Relaxed structures: WMo2Cr

In WMo2Cr, a fraction x of the Mo atoms was replaced by V. Every composition used one cell of 8 atoms with 4 of these sites, and the atoms and the lattice relaxed.

W2VMo3Cr2 (I4mm), relaxed in PBEsol:
{"group": "I4mm", "cell": {"a": 4.308, "c": 12.176}, "sites": [["Cr", "4b", 0, 0.5, 0.1215], ["Mo", "2a", 0, 0, 0.7408], ["Mo", "4b", 0, 0.5, 0.3678], ["V", "2a", 0, 0, 0.2412], ["W", "2a", 0, 0, 0.0013], ["W", "2a", 0, 0, 0.4987]]}

W2VMo3Cr2 (I4mm), relaxed in HSE06:
{"group": "I4mm", "cell": {"a": 4.314, "c": 12.203}, "sites": [["Cr", "4b", 0, 0.5, 0.1214], ["Mo", "2a", 0, 0, 0.7405], ["Mo", "4b", 0, 0.5, 0.3677], ["V", "2a", 0, 0, 0.2406], ["W", "2a", 0, 0, 0.0018], ["W", "2a", 0, 0, 0.4993]]}

WVMoCr (P4mm), relaxed in r2SCAN:
{"group": "P4mm", "cell": {"a": 3.042, "c": 6.066}, "sites": [["Cr", "1b", 0.5, 0.5, 0.2444], ["Mo", "1b", 0.5, 0.5, 0.7332], ["V", "1a", 0, 0, 0.482], ["W", "1a", 0, 0, 0.0009]]}

WVMoCr (P4mm), relaxed in PBEsol:
{"group": "P4mm", "cell": {"a": 3.024, "c": 6.032}, "sites": [["Cr", "1b", 0.5, 0.5, 0.2452], ["Mo", "1b", 0.5, 0.5, 0.7324], ["V", "1a", 0, 0, 0.4822], ["W", "1a", 0, 0, 0.0007]]}

WVMoCr (P4mm), relaxed in HSE06:
{"group": "P4mm", "cell": {"a": 3.027, "c": 6.052}, "sites": [["Cr", "1b", 0.5, 0.5, 0.2445], ["Mo", "1b", 0.5, 0.5, 0.7327], ["V", "1a", 0, 0, 0.4809], ["W", "1a", 0, 0, 0.0024]]}

W2V3MoCr2 (I4mm), relaxed in PBEsol:
{"group": "I4mm", "cell": {"a": 4.241, "c": 11.975}, "sites": [["Cr", "2a", 0, 0, 0.1243], ["Cr", "2a", 0, 0, 0.621], ["Mo", "2a", 0, 0, 0.8657], ["V", "2a", 0, 0, 0.3669], ["V", "4b", 0, 0.5, 0.242], ["W", "4b", 0, 0.5, 0.4993]]}

W2V3MoCr2 (I4mm), relaxed in HSE06:
{"group": "I4mm", "cell": {"a": 4.246, "c": 12.012}, "sites": [["Cr", "2a", 0, 0, 0.1244], ["Cr", "2a", 0, 0, 0.6207], ["Mo", "2a", 0, 0, 0.8658], ["V", "2a", 0, 0, 0.3666], ["V", "4b", 0, 0.5, 0.2412], ["W", "4b", 0, 0.5, 0.0003]]}

WV2Cr (P4mm), relaxed in r2SCAN:
{"group": "P4mm", "cell": {"a": 2.986, "c": 6.002}, "sites": [["Cr", "1b", 0.5, 0.5, 0.2451], ["V", "1a", 0, 0, 0.4845], ["V", "1b", 0.5, 0.5, 0.7336], ["W", "1a", 0, 0, 0.9973]]}

WV2Cr (P4mm), relaxed in PBEsol:
{"group": "P4mm", "cell": {"a": 2.969, "c": 5.958}, "sites": [["Cr", "1a", 0, 0, 0.2458], ["V", "1a", 0, 0, 0.733], ["V", "1b", 0.5, 0.5, 0.4854], ["W", "1b", 0.5, 0.5, 0.9963]]}

WV2Cr (P4mm), relaxed in HSE06:
{"group": "P4mm", "cell": {"a": 2.966, "c": 6.007}, "sites": [["Cr", "1b", 0.5, 0.5, 0.2456], ["V", "1a", 0, 0, 0.4826], ["V", "1b", 0.5, 0.5, 0.7327], ["W", "1a", 0, 0, 0.9996]]}
